Crystal record: NaPb2Fe2N3 (C2/c)

NaPb2Fe2N3 was modelled from LiBa2Fe2N3 (C2/c) by replacing Li by Na, then replacing Ba by Pb.

Method
VASP relaxed the cell in r2SCAN, with PBE PAW potentials (N, Na_pv, Fe, Pb_d), a 520 eV cutoff, Gaussian smearing of 0.1 eV. A copy was also relaxed with PBEsol (VASP).

Computing times, on virtual CPUs of a shared Intel Xeon server
Method | k-points | One run
r2SCAN (VASP) | 5×5×4 | not given
r2SCAN (GPAW) | 5×5×4 | 42 min on 8 CPUs
PBEsol (VASP) | 5×5×4 | not given
MVS (VASP) | 5×5×4 | not given
HSE06 (VASP) | 3×3×2 | not given
PBEsol+DMFT (w2dynamics) | 6×6×4 | not given
One run is the wall time to compute the 16-atom cell from scratch, at fixed geometry with those k-points, plus any analysis of its bands, orbitals and charges, which differs between methods. DMFT's k-points and times are for primitive cells, which can have fewer atoms, and one run covers its bands and all the iterations of its loop.

An atom moved by 1.5 Å as the cell relaxed, so its bonds may not be those that it was built with. The cell's proportions changed by 39% as it relaxed. A machine-learned potential finds that this structure, once disturbed, distorts and gains at least 58 meV per atom. The properties listed below are for a state with no moment on Fe. The density of states is a broadened average over interpolated bands, and can be 20% or more from the value at the Fermi level itself.

Structure
The crystal is monoclinic (C2/c). Its primitive cell in POSCAR format:
NaPb2Fe2N3
1.0
3.1509 -6.5189 -0.4335
3.1509 6.5189 -0.4335
-1.1295 0 7.5098
Na N Fe Pb
2 6 4 4
Direct
0.9025 0.0975 0.75
0.0975 0.9025 0.25
0.2739 0.7261 0.75
0.7261 0.2739 0.25
0.1169 0.4111 0.0349
0.8831 0.5889 0.9651
0.5889 0.8831 0.4651
0.4111 0.1169 0.5349
0.8592 0.3715 0.0726
0.1408 0.6285 0.9274
0.6285 0.1408 0.4274
0.3715 0.8592 0.5726
0.1547 0.4065 0.3824
0.8453 0.5935 0.6176
0.5935 0.8453 0.1176
0.4065 0.1547 0.8824

Properties
Method | Formation energy (eV/atom) | Volume per atom (Å³) | Density of states within 0.4 eV of E_F (states/eV per atom)
r2SCAN | 0.258 | 18.88 | 0.44
PBEsol | 0.127 | 18.13 | 0.45

It has no band gap in r2SCAN, and the states at the Fermi level are mainly Fe d. In GPAW, r2SCAN gives a formation energy of 0.314 eV/atom. Dynamical mean-field theory (PBEsol+DMFT in w2dynamics; U = 7.2 eV and J = 0.82 eV on Fe d; a static U of 6 eV on N p) describes the paramagnet at 600 K. Such results depend on U and J, and some true Mott insulators stay metals. The paramagnet is a Fermi liquid. It has a mass enhancement of 1.3 and no large unscreened d moment.

Stability
At 0 K, the machine-learned potential PET-OMat-S finds almost no stiffness against one strain. In r2SCAN it is unstable against its elements.